Orthorhombic W2TeMoO12 from first principles

This crystal was modelled from W3MoO12 (P4/mmm; itself made from WO3 by substitution) by replacing 33.3% of the W by Te in an ordered pattern.

Method
We optimised the atoms and lattice with plane-wave PBEsol in VASP, keeping the symmetry. We then ran the hybrid HSE06 (VASP) and SCAN (VASP) on the result. For comparison we relaxed it with the machine-learned potential MACE-MPA-0.

Computing times, on virtual CPUs of a shared server
Method | k-points | One run
PBEsol (VASP) | 4×4×8 | 2.7 min on 4 CPUs
SCAN (VASP) | 4×4×8 | 8.4 min on 2 CPUs
HSE06 (VASP) | 2×2×5 | 6.5 min on 12 CPUs
MACE-MPA-0 | n/a | under 1 s on 1 CPU
One run is the wall time to compute the 16-atom cell from scratch, at fixed geometry with those k-points, plus any analysis of its bands, orbitals and charges, which differs between methods.

A machine-learned potential finds that this structure, once disturbed, distorts and gains at least 29 meV per atom. The HSE06 k-mesh misses a band edge, which was reached by a step of 0.09 eV along the PBEsol bands. Spin-orbit coupling is left out of the properties listed below, though the crystal holds Te and W.

Structure
Orthorhombic, Pmmm (No. 47), with a = 3.798 Å, b = 7.588 Å, c = 7.593 Å
O 1b (1/2, 0, 0), 2q (0, 0, 0.249), 2m (0, 0.249, 0), 1d (1/2, 0, 1/2), 2n (0, 0.250, 1/2), 1f (1/2, 1/2, 0), 2r (0, 1/2, 0.250), 1h (1/2, 1/2, 1/2)
Mo 1a (0, 0, 0)
Te 1c (0, 0, 1/2)
W 1e (0, 1/2, 0), 1g (0, 1/2, 1/2)

Te has 6 O at 1.90 to 1.91 Å; Mo has 6 O at 1.89 to 1.90 Å; W has 6 O at 1.89 to 1.90 Å.

Stability
At 0 K, MACE-MPA-0 finds it unstable, with imaginary vibration at the zone centre (down to 239i cm⁻¹).

Properties
Property | Method and value
Band gap (eV) | PBEsol gives 0.18, HSE06 gives 1.08, SCAN gives 0.43
Formation energy (eV/atom) | PBEsol gives −1.792
Volume per atom (Å³) | PBEsol gives 13.68, MACE-MPA-0 gives 14.26